Computed properties of Cs6CuZnCl10 (I-42m)

This crystal was modelled from Cs6CoZnCl10 (I-42m; itself made from Cs3ZnCl5 by substitution) by replacing Co by Cu.

We optimised the atoms and lattice with plane-wave PBEsol in VASP, keeping the symmetry. For comparison we relaxed it with the machine-learned potential PET-OMat-S.

Computing times, on virtual CPUs of a shared server
Method | k-points | One run
PBEsol (VASP) | 5×5×5 | 5.7 min on 16 CPUs
PET-OMat-S | n/a | under 1 s on 1 CPU
One run is the wall time to compute the 18-atom cell from scratch, at fixed geometry with those k-points, plus any analysis of its bands, orbitals and charges, which differs between methods.

The density of states is a broadened average over interpolated bands, and can be 20% or more from the value at the Fermi level itself. The orbitals' densities at the program's own Fermi level add up to more than the PBEsol density of states. Two such values in three are over 10% too low, and some by half. PBEsol often misses the gap of magnetic compounds like this one. The spins were started parallel, and another order may lie lower.

Property | PBEsol | PET-OMat-S
Formation energy (eV/atom) | −1.670 | −1.800
Spin moment per atom (μB) | 0.06 | n/a
Volume per atom (Å³) | 33.13 | 36.46
Density of states within 0.4 eV of E_F (states/eV per atom) | 0.26 | n/a

It has no band gap in PBEsol, and the states at the Fermi level are mainly Cu d and Cl p.

At 0 K, PET-OMat-S finds it unstable, with imaginary vibration at the zone centre (down to 56i cm⁻¹).

The crystal is tetragonal (I-42m). Its primitive cell in POSCAR format:
Cs6CuZnCl10
1.0
0 7.1981 -6.4365
0 7.1981 6.4365
6.4365 -7.1981 0
Cl Cu Zn Cs
10 1 1 6
Direct
0.7323 0.462 0
0.462 0.7323 0
0.7662 0.0499 0
0.75 0.25 0.5
0.9501 0.9501 0.7163
0.538 0.538 0.2703
0.2338 0.2338 0.2837
0.0499 0.7662 0
0.2677 0.2677 0.7297
0.25 0.75 0.5
0.5 0.5 0
0 0 0
0.9154 0.9154 0.3278
0.0846 0.4124 0
0 0.5 0.5
0.5876 0.5876 0.6722
0.5 0 0.5
0.4124 0.0846 0